In2Ga2Al2PN5 (C2)

This crystal was modelled from InGaAlN3 (Pmm2; itself made from GaN by substitution) by replacing 16.7% of the N by P in an ordered pattern.

How was it computed?
Structure relaxed by r2SCAN in the program VASP. Relaxed separately: PBEsol (VASP) and the machine-learned potential PET-OMat-S.

Computing times, on virtual CPUs of a shared AMD EPYC server
Method | k-points | One run
r2SCAN (VASP) | 6×6×6 | 14 min on 16 CPUs
PBEsol (VASP) | 6×6×6 | 6.3 min on 16 CPUs
PET-OMat-S | n/a | under 1 s on 1 CPU
One run is the wall time to compute the 24-atom cell from scratch, at fixed geometry with those k-points, plus any analysis of its bands, orbitals and charges, which differs between methods.

The formation energy's elemental references include orthorhombic P.

What does the calculation predict?
Band gap (eV): r2SCAN gives 0.63, PBEsol gives 0.25
Formation energy (eV/atom): r2SCAN gives −0.614, PBEsol gives −0.518, PET-OMat-S gives −0.458
Volume per atom (Å³): r2SCAN gives 13.63, PBEsol gives 13.57, PET-OMat-S gives 14.00
Bulk modulus (GPa): PET-OMat-S gives 133

In r2SCAN the gap is indirect; the valence edge is mainly N p and P p.

What is known of its stability?
At 0 K, PET-OMat-S finds no imaginary vibration at the zone centre. Its r2SCAN energy of mixing from InGaAlN3 and InGaAlP3 in the Pmm2 structure is +115 meV/atom.

Where are the atoms?
Monoclinic, C2 (No. 5), with a = 6.751 Å, b = 28.589 Å, c = 4.783 Å, β = 134.9°
N 2a (0, 0.2841, 0), 2a (0, 0.7860, 0), 2b (0, 0.3653, 1/2), 2a (0, 0.4670, 0), 2a (0, 0.9685, 0), 2b (0, 0.0343, 1/2), 2b (0, 0.5329, 1/2), 2a (0, 0.1375, 0), 2b (0, 0.2120, 1/2), 2b (0, 0.7105, 1/2)
P 2b (0, 0.8675, 1/2), 2a (0, 0.6333, 0)
Al 4c (0.250, 0.0008, 0.509), 4c (0.221, 0.1771, 0.444)
Ga 4c (0.261, 0.2484, 0.010), 4c (0.224, 0.3228, 0.496)
In 4c (0.271, 0.9206, 0.045), 4c (0.228, 0.0808, 0.003)